Relaxed structures: Ag2HgPbS2Te2

A uniaxial stress strained Ag2HgPbS2Te2 along [010]. Positive strain is tensile. Indices refer to the conventional cell of the ordered crystal (C2). The atoms and the rest of the lattice relaxed, so that the only stress is the imposed one.

Ag2HgPbS2Te2 (C2), -2% uniaxial strain along [010], relaxed in r2SCAN (VASP):
{"group": "C2", "cell": {"a": 13.935, "b": 6.029, "c": 6.264, "beta": 115.85}, "sites": [["Ag", "4c", 0.2469, 0.993, 0.306], ["Hg", "2a", 0, 0.5051, 0], ["Pb", "2b", 0, 0.0333, 0.5], ["S", "4c", 0.1219, 0.2592, 0.3659], ["Te", "4c", 0.1418, 0.7543, 0.884]]}

Ag2HgPbS2Te2 (C2), -2% uniaxial strain along [010], relaxed in PBEsol (VASP):
{"group": "C2", "cell": {"a": 13.699, "b": 5.979, "c": 6.247, "beta": 116.29}, "sites": [["Ag", "4c", 0.2479, 0.9963, 0.3035], ["Hg", "2a", 0, 0.4981, 0], ["Pb", "2b", 0, 0.0333, 0.5], ["S", "4c", 0.1255, 0.2615, 0.3678], ["Te", "4c", 0.1439, 0.7521, 0.8902]]}

Ag2HgPbS2Te2 (C2), -1% uniaxial strain along [010], relaxed in r2SCAN (VASP):
{"group": "C2", "cell": {"a": 13.874, "b": 6.091, "c": 6.241, "beta": 115.89}, "sites": [["Ag", "4c", 0.2475, 0.9934, 0.306], ["Hg", "2a", 0, 0.5045, 0], ["Pb", "2b", 0, 0.0336, 0.5], ["S", "4c", 0.1221, 0.2585, 0.3657], ["Te", "4c", 0.1418, 0.7547, 0.8841]]}

Ag2HgPbS2Te2 (C2), -1% uniaxial strain along [010], relaxed in PBEsol (VASP):
{"group": "C2", "cell": {"a": 13.633, "b": 6.04, "c": 6.228, "beta": 116.34}, "sites": [["Ag", "4c", 0.2484, 0.9966, 0.303], ["Hg", "2a", 0, 0.4972, 0], ["Pb", "2b", 0, 0.0338, 0.5], ["S", "4c", 0.1259, 0.261, 0.3678], ["Te", "4c", 0.1437, 0.7525, 0.8903]]}

Ag2HgPbS2Te2 (C2), +1% uniaxial strain along [010], relaxed in r2SCAN (VASP):
{"group": "C2", "cell": {"a": 13.75, "b": 6.214, "c": 6.195, "beta": 115.96}, "sites": [["Ag", "4c", 0.2488, 0.9941, 0.306], ["Hg", "2a", 0, 0.5033, 0], ["Pb", "2b", 0, 0.0341, 0.5], ["S", "4c", 0.1227, 0.2572, 0.3653], ["Te", "4c", 0.1417, 0.7556, 0.8846]]}

Ag2HgPbS2Te2 (C2), +1% uniaxial strain along [010], relaxed in PBEsol (VASP):
{"group": "C2", "cell": {"a": 13.502, "b": 6.162, "c": 6.188, "beta": 116.47}, "sites": [["Ag", "4c", 0.2492, 0.9973, 0.3024], ["Hg", "2a", 0, 0.4958, 0], ["Pb", "2b", 0, 0.0344, 0.5], ["S", "4c", 0.1267, 0.26, 0.3679], ["Te", "4c", 0.1435, 0.7532, 0.8905]]}

Ag2HgPbS2Te2 (C2), +2% uniaxial strain along [010], relaxed in r2SCAN (VASP):
{"group": "C2", "cell": {"a": 13.687, "b": 6.275, "c": 6.174, "beta": 116.0}, "sites": [["Ag", "4c", 0.2495, 0.9946, 0.306], ["Hg", "2a", 0, 0.5025, 0], ["Pb", "2b", 0, 0.0342, 0.5], ["S", "4c", 0.123, 0.2566, 0.3652], ["Te", "4c", 0.1417, 0.756, 0.885]]}

Ag2HgPbS2Te2 (C2), +2% uniaxial strain along [010], relaxed in PBEsol (VASP):
{"group": "C2", "cell": {"a": 13.434, "b": 6.223, "c": 6.169, "beta": 116.52}, "sites": [["Ag", "4c", 0.2497, 0.9976, 0.302], ["Hg", "2a", 0, 0.495, 0], ["Pb", "2b", 0, 0.0348, 0.5], ["S", "4c", 0.1271, 0.2596, 0.368], ["Te", "4c", 0.1433, 0.7535, 0.8906]]}

Ag2HgPbS2Te2 (C2), +2% uniaxial strain along [010], other dimensions held, relaxed in r2SCAN (VASP):
{"group": "C2", "cell": {"a": 13.813, "b": 6.275, "c": 6.218, "beta": 115.93}, "sites": [["Ag", "4c", 0.2493, 0.9968, 0.3042], ["Hg", "2a", 0, 0.4989, 0], ["Pb", "2b", 0, 0.0335, 0.5], ["S", "4c", 0.1232, 0.2569, 0.3677], ["Te", "4c", 0.1408, 0.7557, 0.8856]]}

Ag2HgPbS2Te2 (C2), +2% uniaxial strain along [010], other dimensions held, relaxed in PBEsol (VASP):
{"group": "C2", "cell": {"a": 13.57, "b": 6.223, "c": 6.207, "beta": 116.4}, "sites": [["Ag", "4c", 0.2498, 0.9992, 0.3009], ["Hg", "2a", 0, 0.4925, 0], ["Pb", "2b", 0, 0.0343, 0.5], ["S", "4c", 0.1273, 0.2597, 0.3697], ["Te", "4c", 0.1425, 0.7533, 0.8911]]}
